Relaxed structures: Sr2CaZn9

One point defect at a time was put into Sr2CaZn9: Zn vacancy (site 1 of 3); Sr vacancy. The perfect cell has 36 atoms. Its lattice was held, and the atoms relaxed.

Sr2CaZn9 (C2/m), relaxed in PBEsol:
{"group": "C2/m", "cell": {"a": 9.609, "b": 5.548, "c": 9.196, "beta": 110.38}, "sites": [["Ca", "2a", 0, 0, 0], ["Sr", "4i", 0.1425, 0, 0.4273], ["Zn", "2d", 0, 0.5, 0.5], ["Zn", "4i", 0.0804, 0.5, 0.2372], ["Zn", "4i", 0.1663, 0.5, 0.9969], ["Zn", "8j", 0.171, 0.2483, 0.7618]]}

Sr2CaZn9 (C2/m), relaxed in r2SCAN+rVV10:
{"group": "C2/m", "cell": {"a": 9.647, "b": 5.57, "c": 9.216, "beta": 110.42}, "sites": [["Ca", "2a", 0, 0, 0], ["Sr", "4i", 0.1425, 0, 0.4272], ["Zn", "2d", 0, 0.5, 0.5], ["Zn", "4i", 0.0798, 0.5, 0.2358], ["Zn", "4i", 0.1665, 0.5, 0.9971], ["Zn", "8j", 0.1714, 0.2486, 0.763]]}

A neutral Zn vacancy (site 1 of 3) in Sr2CaZn9 (C2/m), 36-atom cell, relaxed in r2SCAN:
{"group": "C2/m", "cell": {"a": 9.706, "b": 16.81, "c": 9.265, "beta": 110.44}, "sites": [["Ca", "2b", 0, 0.5, 0], ["Ca", "4g", 0, 0.1643, 0], ["Sr", "4i", 0.1536, 0.5, 0.4315], ["Sr", "8j", 0.1384, 0.1649, 0.4236], ["Zn", "4h", 0, 0.3347, 0.5], ["Zn", "4i", 0.0528, 0, 0.2189], ["Zn", "4i", 0.1843, 0, 0.0211], ["Zn", "8j", 0.0887, 0.3328, 0.2385], ["Zn", "8j", 0.1586, 0.3279, 0.9899], ["Zn", "8j", 0.1587, 0.414, 0.755], ["Zn", "8j", 0.1726, 0.249, 0.759], ["Zn", "8j", 0.1792, 0.0849, 0.7839]]}

A neutral Zn vacancy (site 1 of 3) in Sr2CaZn9 (C2/m), 36-atom cell, relaxed in PBEsol:
{"group": "C2/m", "cell": {"a": 9.609, "b": 16.643, "c": 9.196, "beta": 110.38}, "sites": [["Ca", "2b", 0, 0.5, 0], ["Ca", "4g", 0, 0.1653, 0], ["Sr", "4i", 0.1513, 0.5, 0.4291], ["Sr", "8j", 0.139, 0.1649, 0.4253], ["Zn", "4h", 0, 0.3346, 0.5], ["Zn", "4i", 0.0629, 0, 0.2237], ["Zn", "4i", 0.1799, 0, 0.0131], ["Zn", "8j", 0.0865, 0.3325, 0.24], ["Zn", "8j", 0.1603, 0.3298, 0.9911], ["Zn", "8j", 0.1637, 0.4157, 0.755], ["Zn", "8j", 0.172, 0.2489, 0.7587], ["Zn", "8j", 0.1764, 0.0846, 0.7785]]}

A neutral Zn vacancy (site 1 of 3) in Sr2CaZn9 (C2/m), 36-atom cell, relaxed in r2SCAN+rVV10:
{"group": "C2/m", "cell": {"a": 9.647, "b": 16.709, "c": 9.216, "beta": 110.42}, "sites": [["Ca", "2b", 0, 0.5, 0], ["Ca", "4g", 0, 0.1647, 0], ["Sr", "4i", 0.1538, 0.5, 0.4313], ["Sr", "8j", 0.1385, 0.1646, 0.4246], ["Zn", "4h", 0, 0.3347, 0.5], ["Zn", "4i", 0.056, 0, 0.2201], ["Zn", "4i", 0.183, 0, 0.0184], ["Zn", "8j", 0.0877, 0.3326, 0.2389], ["Zn", "8j", 0.1592, 0.3286, 0.9905], ["Zn", "8j", 0.1603, 0.4147, 0.7553], ["Zn", "8j", 0.1724, 0.2491, 0.759], ["Zn", "8j", 0.1783, 0.0848, 0.7823]]}

A neutral Sr vacancy in Sr2CaZn9 (C2/m), 36-atom cell, relaxed in r2SCAN:
35
Lattice="2.8017 1.6176 8.682 -8.4052 -4.8528 0 8.4052 -4.8528 0" pbc="T T T"
Zn -5.753 -3.322 0.01
Zn -2.921 -1.686 0.161
Ca -0.033 -0.019 0.186
Zn -1.326 -7.2 2.031
Zn 1.507 -2.401 2.031
Zn 1.299 -7.215 2.058
Zn -5.599 -4.973 2.058
Zn 5.603 -4.899 2.06
Zn 0.005 -4.704 2.074
Zn -4.417 -2.55 2.092
Zn 4.333 -2.497 2.074
Zn -1.441 -2.404 2.06
Sr 2.812 -4.851 3.723
Sr -2.796 -4.845 3.723
Zn 0.01 -6.245 4.309
Zn -2.972 -1.716 4.262
Zn 3.002 -1.721 4.309
Sr -5.899 -3.406 4.886
Sr 5.946 -3.414 4.859
Sr 0.016 -2.849 4.859
Zn 4.202 -5.699 6.553
Zn -1.355 -5.631 6.551
Zn 1.388 -5.627 6.551
Zn -2.835 -3.217 6.553
Zn 2.852 -3.211 6.551
Zn 4.226 -0.838 6.551
Zn -1.425 -0.823 6.834
Zn 8.422 -3.289 6.857
Zn 1.362 -0.767 6.857
Zn -2.766 -4.87 8.633
Zn 2.805 -4.814 8.633
Ca 0.002 -3.232 8.65
Ca 5.607 -3.235 8.65
Zn 0.043 -6.372 8.67
Zn 2.908 -1.629 8.67

A neutral Sr vacancy in Sr2CaZn9 (C2/m), 36-atom cell, relaxed in PBEsol:
35
Lattice="2.7738 1.6015 8.6198 -8.3215 -4.8044 0 8.3215 -4.8044 0" pbc="T T T"
Zn -5.673 -3.275 0
Zn -2.836 -1.638 0.11
Ca -0.024 -0.014 0.159
Zn -1.327 -7.172 2.043
Zn 1.447 -2.368 2.043
Zn 1.308 -7.193 2.068
Zn -5.575 -4.88 2.068
Zn 5.563 -4.837 2.059
Zn 0.001 -4.7 2.066
Zn -4.31 -2.489 2.067
Zn 4.252 -2.453 2.066
Zn -1.407 -2.373 2.059
Sr -2.771 -4.804 3.691
Sr 2.776 -4.802 3.691
Zn 0.008 -6.246 4.301
Zn -2.906 -1.678 4.254
Zn 2.916 -1.674 4.301
Sr 5.818 -3.351 4.839
Sr 0.007 -2.895 4.839
Sr -5.777 -3.335 4.863
Zn -1.355 -5.573 6.51
Zn 1.386 -5.568 6.512
Zn 4.148 -5.629 6.505
Zn -2.801 -3.202 6.505
Zn 2.818 -3.192 6.51
Zn 4.192 -0.82 6.512
Zn 8.334 -3.235 6.719
Zn -1.403 -0.81 6.729
Zn 1.365 -0.774 6.719
Zn 0.035 -6.338 8.608
Zn -2.75 -4.81 8.597
Zn 2.781 -4.78 8.597
Ca 0.002 -3.199 8.59
Ca 5.552 -3.203 8.59
Zn 2.85 -1.605 8.608

A neutral Sr vacancy in Sr2CaZn9 (C2/m), 36-atom cell, relaxed in r2SCAN+rVV10:
35
Lattice="2.7848 1.6078 8.6373 -8.3545 -4.8235 0 8.3545 -4.8235 0" pbc="T T T"
Zn -5.705 -3.294 0.007
Zn -2.876 -1.66 0.13
Ca -0.027 -0.015 0.172
Zn -1.323 -7.177 2.03
Zn 1.477 -2.38 2.03
Zn 1.301 -7.195 2.056
Zn -5.581 -4.923 2.056
Zn 5.575 -4.866 2.051
Zn 0.001 -4.699 2.064
Zn -4.356 -2.515 2.073
Zn 4.286 -2.473 2.064
Zn -1.427 -2.385 2.051
Sr -2.78 -4.82 3.704
Sr 2.79 -4.821 3.704
Zn 0.01 -6.24 4.299
Zn -2.936 -1.695 4.253
Zn 2.956 -1.695 4.299
Sr 5.88 -3.382 4.838
Sr 0.011 -2.864 4.838
Sr -5.835 -3.369 4.863
Zn 4.172 -5.66 6.524
Zn -1.352 -5.597 6.524
Zn 1.383 -5.593 6.526
Zn -2.816 -3.204 6.524
Zn 2.831 -3.196 6.524
Zn 4.202 -0.829 6.526
Zn 8.37 -3.256 6.78
Zn -1.414 -0.816 6.772
Zn 1.365 -0.77 6.78
Zn 0.038 -6.349 8.628
Zn -2.752 -4.836 8.601
Zn 2.79 -4.789 8.601
Ca 0.002 -3.213 8.609
Ca 5.573 -3.215 8.609
Zn 2.875 -1.616 8.628
